Crystal record: Cu2Mn3VO8 (R-3m)

Cu2Mn3VO8 was derived from Li2Mn3VO8 (R-3m) by replacing Li by Cu.

Method
VASP relaxed the cell in PBEsol, with PBE PAW potentials (O, V_sv, Mn_pv, Cu), a 520 eV cutoff, Gaussian smearing of 0.1 eV. A copy was also relaxed with the machine-learned potential PET-OMat-S.

Computing times, on virtual CPUs of a shared server
Method | k-points | One run
PBEsol (VASP) | 7×7×7 | 3.3 min on 8 CPUs
PET-OMat-S | n/a | under 1 s on 1 CPU
One run is the wall time to compute the 14-atom cell from scratch, at fixed geometry with those k-points, plus any analysis of its bands, orbitals and charges, which differs between methods.

A machine-learned potential finds that this structure, once disturbed, distorts and gains at least 19 meV per atom. The density of states is a broadened average over interpolated bands, and can be 20% or more from the value at the Fermi level itself. PBEsol often misses the gap of magnetic compounds like this one. The formation energy's elemental references include antiferromagnetic fcc Mn. Bulk Cu2Mn3VO8 was computed with parallel spins. At its relaxed geometry under PBEsol, one antiparallel start ends within 15 meV per magnetic atom, so the true order is left open.

Structure
The crystal is trigonal (R-3m). Its primitive cell in POSCAR format:
Cu2Mn3VO8
1.0
2.8768 1.6609 4.7945
-2.8768 1.6609 4.7945
0 -3.3218 4.7945
Cu O V Mn
2 8 1 3
Direct
0.8726 0.8726 0.8726
0.1274 0.1274 0.1274
0.737 0.737 0.737
0.7384 0.7384 0.2899
0.7384 0.2899 0.7384
0.2899 0.7384 0.7384
0.7101 0.2616 0.2616
0.2616 0.7101 0.2616
0.2616 0.2616 0.7101
0.263 0.263 0.263
0.5 0.5 0.5
0 0.5 0.5
0.5 0 0.5
0.5 0.5 0

Stability
At 0 K, PET-OMat-S finds it unstable, with imaginary vibration at the zone centre (down to 292i cm⁻¹).

Properties
Formation energy (eV/atom): PBEsol gives −1.612
Spin moment per atom (μB): PBEsol gives 0.66
Volume per atom (Å³): PBEsol gives 9.82, PET-OMat-S gives 10.98
Density of states within 0.4 eV of E_F (states/eV per atom): PBEsol gives 0.54

It has no band gap in PBEsol, and the states at the Fermi level are mainly Mn d and V d.